Relaxed structures: CdPSe3

The amount of S in CdPSe3 was varied, by putting it in place of one P atom in cells of 40 and 20 atoms. In each cell the atoms and the lattice relaxed.

CdPSe3 (R-3), relaxed in rev-vdW-DF2 (VASP):
{"group": "R-3", "cell": {"a": 6.556, "c": 19.93}, "sites": [["Cd", "6c", 0, 0, 0.1771], ["P", "6c", 0, 0, 0.4427], ["Se", "18f", 0.0022, 0.6451, 0.7437]]}

S substituting for P in CdPSe3 (R-3), 12.5% S, spin-polarized, relaxed in r2SCAN+D3(BJ) (VASP):
{"group": "R3", "cell": {"a": 13.094, "c": 19.993}, "sites": [["Cd", "3a", 0, 0, 0.1768], ["Cd", "3a", 0, 0, 0.8278], ["Cd", "9b", 0.0035, 0.5038, 0.8258], ["Cd", "9b", 0.1662, 0.8307, 0.5067], ["P", "3a", 0, 0, 0.5558], ["P", "9b", 0.0002, 0.4986, 0.5568], ["P", "9b", 0.1645, 0.3339, 0.7773], ["S", "3a", 0, 0, 0.4347], ["Se", "9b", 0.0008, 0.3257, 0.7457], ["Se", "9b", 0.0066, 0.8291, 0.7448], ["Se", "9b", 0.0087, 0.1692, 0.9219], ["Se", "9b", 0.0093, 0.8306, 0.4128], ["Se", "9b", 0.0124, 0.6721, 0.9223], ["Se", "9b", 0.1568, 0.4889, 0.9226], ["Se", "9b", 0.1633, 0.0089, 0.5857], ["Se", "9b", 0.1676, 0.1536, 0.0793]]}

S substituting for P in CdPSe3 (R-3), 12.5% S, spin-polarized, relaxed in rev-vdW-DF2 (VASP):
{"group": "R3", "cell": {"a": 13.166, "c": 19.797}, "sites": [["Cd", "3a", 0, 0, 0.1819], ["Cd", "3a", 0, 0, 0.8206], ["Cd", "9b", 0.0031, 0.5034, 0.8205], ["Cd", "9b", 0.1666, 0.8327, 0.5133], ["P", "3a", 0, 0, 0.5576], ["P", "9b", 0.0001, 0.4989, 0.5575], ["P", "9b", 0.1657, 0.3347, 0.7756], ["S", "3a", 0, 0, 0.4338], ["Se", "9b", 0.0011, 0.8207, 0.7425], ["Se", "9b", 0.0025, 0.1817, 0.2576], ["Se", "9b", 0.0107, 0.1647, 0.9228], ["Se", "9b", 0.0132, 0.3439, 0.4103], ["Se", "9b", 0.0136, 0.6678, 0.9241], ["Se", "9b", 0.0174, 0.8328, 0.4117], ["Se", "9b", 0.1625, 0.1483, 0.0775], ["Se", "9b", 0.168, 0.0155, 0.5887]]}

S substituting for P in CdPSe3 (R-3), 25% S, spin-polarized, relaxed in r2SCAN+D3(BJ) (VASP):
20
Lattice="-3.2835 5.6872 0 -3.2835 -5.6872 0 -3.2835 -1.8957 13.2194" pbc="T T T"
Se -5.354 -1.691 1.573
Se -2.071 -0.205 1.573
Se -5.709 1.896 1.573
P -3.284 -1.896 2.189
Cd -3.284 1.896 2.921
Cd -6.567 0 3.657
S -3.284 -1.896 4.603
Se -4.653 -3.746 5.013
Se -4.201 0.215 5.013
Se -4.28 3.531 5.013
Se -5.381 -5.668 8.146
Se -5.535 -1.827 8.146
Se -5.501 1.807 8.146
P -6.567 0 8.781
Cd -6.567 -3.791 9.939
Cd -3.284 -1.896 9.865
P -6.567 0 11.031
Se -4.305 -3.858 11.671
Se -7.641 -1.799 11.671
Se -4.472 -0.03 11.671

S substituting for P in CdPSe3 (R-3), 25% S, spin-polarized, relaxed in rev-vdW-DF2 (VASP) (doubtful):
20
Lattice="-3.2905 5.6993 0 -3.2905 -5.6993 0 -3.2905 -1.8998 13.1554" pbc="T T T"
Se -2.474 -3.838 1.537
Se -5.377 -1.638 1.537
Se -2.02 -0.224 1.537
P -3.29 -1.9 2.217
Cd -3.29 1.9 2.749
Cd -6.581 0 3.695
S -3.29 -1.9 4.633
Se -4.786 -3.785 5
Se -4.175 0.338 5
Se -4.201 3.447 5
Se -5.417 -5.718 8.075
Se -5.502 -1.832 8.075
Se -5.534 1.85 8.075
P -6.581 0 8.723
Cd -6.581 -3.8 9.844
Cd -3.29 -1.9 9.879
P -6.581 0 11
Se -4.351 -3.863 11.66
Se -7.641 -1.837 11.66
Se -4.46 0 11.66
